Relaxed structures: RuO2

Films of RuO2 with (001) faces were cut to different thicknesses. Each has the bulk's composition, and bare surfaces. The in-plane lattice was held at the bulk's, and all atoms relaxed.

The (001) surface of RuO2 (P42/mnm), 4.6 Å film, relaxed in r2SCAN (VASP):
9
Lattice="4.4832 0 0 0 4.4832 0 0 0 16.0934" pbc="T T F"
O 3.549 0.935 6.566
Ru 2.242 2.242 6.6
O 0.935 3.549 6.566
Ru 0 0 8.047
O 1.374 1.374 8.047
O 3.109 3.109 8.047
O 3.549 0.935 9.527
Ru 2.242 2.242 9.494
O 0.935 3.549 9.527

The (001) surface of RuO2 (P42/mnm), 4.6 Å film, relaxed in optB88-vdW (CP2K):
9
Lattice="4.5227 0 0 0 4.5227 0 0 0 16.0934" pbc="T T F"
O 3.578 0.945 6.549
O 0.945 3.578 6.549
Ru 2.261 2.261 6.581
Ru 0 0 8.047
O 1.381 1.381 8.047
O 3.142 3.142 8.047
O 3.578 0.945 9.544
Ru 2.261 2.261 9.512
O 0.945 3.578 9.544

The (001) surface of RuO2 (P42/mnm), 6.2 Å film, relaxed in r2SCAN (VASP):
12
Lattice="4.4832 0 0 0 4.4832 0 0 0 17.6401" pbc="T T F"
O 3.529 0.954 6.535
O 0.954 3.529 6.535
Ru 2.242 2.242 6.667
Ru 0 0 7.884
O 1.37 1.37 8.1
O 3.113 3.113 8.1
O 3.611 0.872 9.541
O 0.872 3.611 9.541
Ru 2.242 2.242 9.757
Ru 0 0 10.973
O 1.288 1.288 11.105
O 3.195 3.195 11.105

The (001) surface of RuO2 (P42/mnm), 6.2 Å film, relaxed in optB88-vdW (CP2K):
12
Lattice="4.5227 0 0 0 4.5227 0 0 0 17.6401" pbc="T T F"
O 3.561 0.962 6.516
O 0.962 3.561 6.516
Ru 2.261 2.261 6.649
Ru 0 0 7.877
O 1.38 1.38 8.1
O 3.143 3.143 8.1
O 3.641 0.881 9.54
O 0.881 3.641 9.54
Ru 2.261 2.261 9.763
Ru 0 0 10.991
O 1.3 1.3 11.124
O 3.223 3.223 11.124

The (001) surface of RuO2 (P42/mnm), 7.7 Å film, relaxed in r2SCAN (VASP):
15
Lattice="4.4832 0 0 0 4.4832 0 0 0 19.1868" pbc="T T F"
O 3.537 0.946 6.564
Ru 2.242 2.242 6.623
O 0.946 3.537 6.564
Ru 0 0 7.943
O 1.367 1.367 8.066
O 3.116 3.116 8.066
O 3.617 0.866 9.593
Ru 2.242 2.242 9.593
O 0.866 3.617 9.593
O 1.367 1.367 11.121
O 3.116 3.116 11.121
Ru 0 0 11.243
O 3.537 0.946 12.623
Ru 2.242 2.242 12.564
O 0.946 3.537 12.623

The (001) surface of RuO2 (P42/mnm), 7.7 Å film, relaxed in optB88-vdW (CP2K):
15
Lattice="4.5227 0 0 0 4.5227 0 0 0 19.1868" pbc="T T F"
O 3.568 0.955 6.538
O 0.955 3.568 6.538
Ru 2.261 2.261 6.598
Ru 0 0 7.932
O 1.377 1.377 8.06
O 3.146 3.146 8.06
O 3.65 0.872 9.593
Ru 2.261 2.261 9.593
O 0.872 3.65 9.593
O 1.377 1.377 11.126
O 3.146 3.146 11.126
Ru 0 0 11.255
O 3.568 0.955 12.649
Ru 2.261 2.261 12.589
O 0.955 3.568 12.649
